Relaxed structures: TlIn3SbBi3

Biaxial strain was applied to TlIn3SbBi3 in the (001) plane. Positive strain is tensile. Indices refer to the conventional cell of the ordered crystal (Amm2). The atoms and the rest of the lattice relaxed, so that the only stress is the imposed one.

TlIn3SbBi3 (Amm2), -1.5% biaxial strain in the (001) plane, relaxed in PBE:
{"group": "Amm2", "cell": {"a": 4.894, "b": 9.856, "c": 10.159}, "sites": [["Bi", "2a", 0, 0, 0.45], ["Bi", "4e", 0.5, 0.2267, 0.0482], ["In", "2b", 0.5, 0, 0.2619], ["In", "4d", 0, 0.249, 0.7518], ["Sb", "2a", 0, 0, 0.9506], ["Tl", "2b", 0.5, 0, 0.7373]]}

TlIn3SbBi3 (Amm2), +1.5% biaxial strain in the (001) plane, relaxed in PBE:
{"group": "Amm2", "cell": {"a": 5.043, "b": 10.157, "c": 9.753}, "sites": [["Bi", "2a", 0, 0, 0.4505], ["Bi", "4e", 0.5, 0.224, 0.0458], ["In", "2b", 0.5, 0, 0.2635], ["In", "4d", 0, 0.2482, 0.752], ["Sb", "2a", 0, 0, 0.9557], ["Tl", "2b", 0.5, 0, 0.7348]]}

TlIn3SbBi3 (Amm2), +3% biaxial strain in the (001) plane, relaxed in PBE:
{"group": "Amm2", "cell": {"a": 5.118, "b": 10.307, "c": 9.529}, "sites": [["Bi", "2a", 0, 0, 0.4511], ["Bi", "4e", 0.5, 0.2213, 0.0434], ["In", "2b", 0.5, 0, 0.2647], ["In", "4d", 0, 0.248, 0.7526], ["Sb", "2a", 0, 0, 0.9604], ["Tl", "2b", 0.5, 0, 0.7319]]}

TlIn3SbBi3 (Amm2), +3% biaxial strain in the (001) plane, other dimensions held, relaxed in PBE:
{"group": "Amm2", "cell": {"a": 5.118, "b": 10.307, "c": 9.954}, "sites": [["Bi", "2a", 0, 0, 0.4461], ["Bi", "4e", 0.5, 0.2187, 0.0501], ["In", "2b", 0.5, 0, 0.2662], ["In", "4d", 0, 0.2492, 0.752], ["Sb", "2a", 0, 0, 0.9525], ["Tl", "2b", 0.5, 0, 0.7311]]}
